Relaxed structures: NaLaSn2O6

In NaLaSn2O6 at 12 GPa, every Sn atom was replaced by Ti or Hf. Each began in the structure of NaLaSn2O6, and the atoms and the lattice relaxed at 12 GPa within its symmetry.

NaLaTi2O6 (Fm-3m), at 12 GPa, relaxed in PBE:
{"group": "Fm-3m", "cell": {"a": 7.646}, "sites": [["La", "4b", 0, 0, 0.5], ["Na", "4a", 0, 0, 0], ["O", "24d", 0, 0.25, 0.25], ["Ti", "8c", 0.25, 0.25, 0.25]]}

NaLaHf2O6 (Fm-3m), at 12 GPa, relaxed in PBE:
{"group": "Fm-3m", "cell": {"a": 8.068}, "sites": [["Hf", "8c", 0.25, 0.25, 0.25], ["La", "4b", 0, 0, 0.5], ["Na", "4a", 0, 0, 0], ["O", "24d", 0, 0.25, 0.25]]}
